Relaxed structures: YSi2

In YSi2, one Si atom in 16 was replaced by Li or Cu. All runs used one cell of 24 atoms, in which the atoms and the lattice relaxed.

YSi2 (P6/mmm), relaxed in r2SCAN+D3(BJ):
{"group": "P6/mmm", "cell": {"a": 4.06, "c": 3.95}, "sites": [["Si", "2d", "1/3", "2/3", 0.5], ["Y", "1a", 0, 0, 0]]}

Li substituting for Si in YSi2 (P6/mmm), 1 in 16, relaxed in r2SCAN:
{"group": "P-6m2", "cell": {"a": 8.157, "c": 7.953}, "sites": [["Li", "1b", 0, 0, 0.5], ["Si", "1a", 0, 0, 0], ["Si", "1e", "2/3", "1/3", 0], ["Si", "1f", "2/3", "1/3", 0.5], ["Si", "3j", 0.1683, 0.3367, 0], ["Si", "3j", 0.5006, 0.0013, 0], ["Si", "3k", 0.1667, 0.3334, 0.5], ["Si", "3k", 0.5004, 0.0008, 0.5], ["Y", "2h", "1/3", "2/3", 0.2492], ["Y", "6n", 0.34, 0.17, 0.2452]]}

Li substituting for Si in YSi2 (P6/mmm), 1 in 16, relaxed in PBEsol:
{"group": "P-6m2", "cell": {"a": 8.133, "c": 7.762}, "sites": [["Li", "1d", "1/3", "2/3", 0.5], ["Si", "1a", 0, 0, 0], ["Si", "1b", 0, 0, 0.5], ["Si", "1c", "1/3", "2/3", 0], ["Si", "3j", 0.3324, 0.1662, 0], ["Si", "3j", 0.5014, 0.0027, 0], ["Si", "3k", 0.0022, 0.5011, 0.5], ["Si", "3k", 0.3334, 0.1667, 0.5], ["Y", "2i", "2/3", "1/3", 0.2498], ["Y", "6n", 0.1635, 0.327, 0.2461]]}

Li substituting for Si in YSi2 (P6/mmm), 1 in 16, relaxed in r2SCAN+D3(BJ):
{"group": "P-6m2", "cell": {"a": 8.117, "c": 7.881}, "sites": [["Li", "1b", 0, 0, 0.5], ["Si", "1a", 0, 0, 0], ["Si", "1e", "2/3", "1/3", 0], ["Si", "1f", "2/3", "1/3", 0.5], ["Si", "3j", 0.1683, 0.3365, 0], ["Si", "3j", 0.5006, 0.0011, 0], ["Si", "3k", 0.1663, 0.3327, 0.5], ["Si", "3k", 0.5003, 0.0006, 0.5], ["Y", "2h", "1/3", "2/3", 0.2493], ["Y", "6n", 0.3394, 0.1697, 0.2457]]}

Li substituting for Si in YSi2 (P6/mmm), 1 in 16, relaxed in HSE06:
{"group": "P-6m2", "cell": {"a": 8.146, "c": 7.913}, "sites": [["Li", "1f", "2/3", "1/3", 0.5], ["Si", "1a", 0, 0, 0], ["Si", "1b", 0, 0, 0.5], ["Si", "1e", "2/3", "1/3", 0], ["Si", "3j", 0.004, 0.502, 0], ["Si", "3j", 0.1658, 0.3315, 0], ["Si", "3k", 0.1662, 0.3324, 0.5], ["Si", "3k", 0.5002, 0.0004, 0.5], ["Y", "2h", "1/3", "2/3", 0.2495], ["Y", "6n", 0.3267, 0.1634, 0.2455]]}

Cu substituting for Si in YSi2 (P6/mmm), 1 in 16, relaxed in r2SCAN:
{"group": "P-6m2", "cell": {"a": 8.096, "c": 8.003}, "sites": [["Cu", "1b", 0, 0, 0.5], ["Si", "1a", 0, 0, 0], ["Si", "1e", "2/3", "1/3", 0], ["Si", "1f", "2/3", "1/3", 0.5], ["Si", "3j", 0.1678, 0.3357, 0], ["Si", "3j", 0.5008, 0.0016, 0], ["Si", "3k", 0.0003, 0.5002, 0.5], ["Si", "3k", 0.1636, 0.3272, 0.5], ["Y", "2h", "1/3", "2/3", 0.2482], ["Y", "6n", 0.3376, 0.1688, 0.2456]]}

Cu substituting for Si in YSi2 (P6/mmm), 1 in 16, relaxed in PBEsol:
{"group": "P-6m2", "cell": {"a": 8.083, "c": 7.8}, "sites": [["Cu", "1b", 0, 0, 0.5], ["Si", "1a", 0, 0, 0], ["Si", "1e", "2/3", "1/3", 0], ["Si", "1f", "2/3", "1/3", 0.5], ["Si", "3j", 0.1676, 0.3352, 0], ["Si", "3j", 0.5006, 0.0011, 0], ["Si", "3k", 0.0008, 0.5004, 0.5], ["Si", "3k", 0.1631, 0.3261, 0.5], ["Y", "2h", "1/3", "2/3", 0.2492], ["Y", "6n", 0.3377, 0.1689, 0.2463]]}

Cu substituting for Si in YSi2 (P6/mmm), 1 in 16, relaxed in r2SCAN+D3(BJ):
{"group": "P-6m2", "cell": {"a": 8.058, "c": 7.93}, "sites": [["Cu", "1c", "1/3", "2/3", 0], ["Si", "1a", 0, 0, 0], ["Si", "1b", 0, 0, 0.5], ["Si", "1d", "1/3", "2/3", 0.5], ["Si", "3j", 0.0062, 0.5031, 0], ["Si", "3j", 0.3338, 0.1669, 0], ["Si", "3k", 0.3319, 0.1659, 0.5], ["Si", "3k", 0.5011, 0.0023, 0.5], ["Y", "2i", "2/3", "1/3", 0.2515], ["Y", "6n", 0.1647, 0.3293, 0.2541]]}

Cu substituting for Si in YSi2 (P6/mmm), 1 in 16, relaxed in HSE06:
{"group": "P-6m2", "cell": {"a": 8.1, "c": 7.949}, "sites": [["Cu", "1b", 0, 0, 0.5], ["Si", "1a", 0, 0, 0], ["Si", "1e", "2/3", "1/3", 0], ["Si", "1f", "2/3", "1/3", 0.5], ["Si", "3j", 0.1682, 0.3364, 0], ["Si", "3j", 0.501, 0.0021, 0], ["Si", "3k", 0.1645, 0.329, 0.5], ["Si", "3k", 0.5002, 0.0003, 0.5], ["Y", "2h", "1/3", "2/3", 0.2488], ["Y", "6n", 0.3383, 0.1692, 0.2459]]}
